CsRbIrCl4Br2 (I-4m2)

CsRbIrCl4Br2 was derived from Rb2RuCl4Br2 (I4/mmm) by replacing 50% of the Rb by Cs in an ordered pattern, then replacing Ru by Ir.

How was it computed?
We optimised the atoms and lattice with plane-wave PBEsol in our DFT code, keeping the symmetry. For comparison we relaxed it with the machine-learned potential PET-OMat-S and r2SCAN (our DFT code).

Computing times, on virtual CPUs of a shared AMD EPYC server
Method | k-points | One run
PBEsol (our DFT code) | 6×6×6 | 87 s on 1 CPU
r2SCAN (our DFT code) | 6×6×6 | 98 s on 1 CPU
MS-PBEl (VASP) | 6×6×6 | not given
HSEsol (VASP) | 3×3×3 | not given
PET-OMat-S | n/a | under 1 s on 1 CPU
One run is the wall time to compute the 9-atom cell from scratch, at fixed geometry with those k-points, plus any analysis of its bands, orbitals and charges, which differs between methods.

The formation energy's elemental references include the Br2 molecule. Bulk CsRbIrCl4Br2 was computed with parallel spins. At its relaxed geometry under PBEsol, the lower of two antiparallel starts ends within 15 meV per magnetic atom, so the true order is left open. A review of the runs doubts the band gap from HSEsol (VASP), as the run may have ended in a false, metastable or unconverged electronic or spin state.

Where are the atoms?
The crystal is tetragonal (I-4m2). Its primitive cell in POSCAR format:
CsRbIrCl4Br2
1.0
-3.6443 3.6443 4.9104
3.6443 -3.6443 4.9104
3.6443 3.6443 -4.9104
Cl Br Cs Rb Ir
4 2 1 1 1
Direct
0.2254 0.2254 0.4508
0.7746 0.7746 0.5492
0.2254 0.7746 0
0.7746 0.2254 0
0.2507 0.2507 0
0.7493 0.7493 0
0.75 0.25 0.5
0.25 0.75 0.5
0 0 0

What does the calculation predict?
Property | PBEsol | PET-OMat-S | r2SCAN
Formation energy (eV/atom) | −1.235 | −1.308 | −1.399
Spin moment per atom (μB) | 0.11 | n/a | 0.11
Volume per atom (Å³) | 28.98 | 32.47 | 30.21
Bulk modulus (GPa) | 13 | 10 | n/a

It has no band gap in PBEsol, and the states at the Fermi level are mainly Ir d and Cl p. The hybrid HSE06 in our DFT code has no result, as its electronic state failed the program's own checks. The hybrid HSE06 in the program VASP has no result, as it failed a test of convergence.

What is known of its stability?
At 0 K, PBEsol finds no imaginary vibration at the zone centre, though r2SCAN finds it unstable, with imaginary vibration at the zone centre (down to 129i cm⁻¹).